Pt6In8Si (R-3)

This crystal was built from Pt6Ga8Si (R-3) by replacing Ga by In.

We optimised the atoms and lattice with plane-wave r2SCAN in our DFT code, keeping the symmetry. For comparison we relaxed it with the hybrid HSE06 (our DFT code), PBEsol (VASP) and PBEsol+SOC (our DFT code).

Computing times, on virtual CPUs of a shared AMD EPYC server
Method | k-points | One run
r2SCAN (our DFT code) | 5×5×5 | 76 s on 1 CPU
r2SCAN (VASP) | 5×5×5 | not given
PBEsol (VASP) | 5×5×5 | not given
PBEsol+SOC (our DFT code) | 5×5×5 | 84 s on 2 CPUs
SCAN+rVV10 (VASP) | 5×5×5 | not given
r2SCAN+rVV10 (our DFT code) | 5×5×5 | 54 s on 1 CPU
HSE06 (our DFT code) | 5×5×5 | 88 s on 8 CPUs
One run is the wall time to compute the 15-atom cell from scratch, at fixed geometry with those k-points, plus any analysis of its bands, orbitals and charges, which differs between methods.

HSE06 tends to make a metal's bands too wide and its moments too large, so a GGA is often nearer to measurement. The density of states is a broadened average over interpolated bands, and can be 20% or more from the value at the Fermi level itself.

data_Pt6In8Si
_symmetry_space_group_name_H-M 'R-3'
_symmetry_Int_Tables_number 148
_cell_length_a 7.737
_cell_length_b 7.737
_cell_length_c 16.936
_cell_angle_alpha 90
_cell_angle_beta 90
_cell_angle_gamma 120
loop_
_atom_site_label
_atom_site_fract_x
_atom_site_fract_y
_atom_site_fract_z
Si1 0 0 0
In1 0 0 0.336
In2 0.0142 0.3249 0.2161
Pt1 0.0044 0.3056 0.0539

At 0 K, the machine-learned potential PET-MAD-S 1.6 finds no imaginary vibration at the zone centre.

Method | Formation energy (eV/atom) | Volume per atom (Å³) | Density of states within 0.4 eV of E_F (states/eV per atom)
r2SCAN | −0.569 | 19.51 | 0.23
HSE06 | −0.636 | 19.43 | 0.20
PBEsol | −0.485 | 19.24 | 0.26
PBEsol+SOC | −0.451 | 19.18 | 0.26

It has no band gap in r2SCAN. It has none in HSE06 either.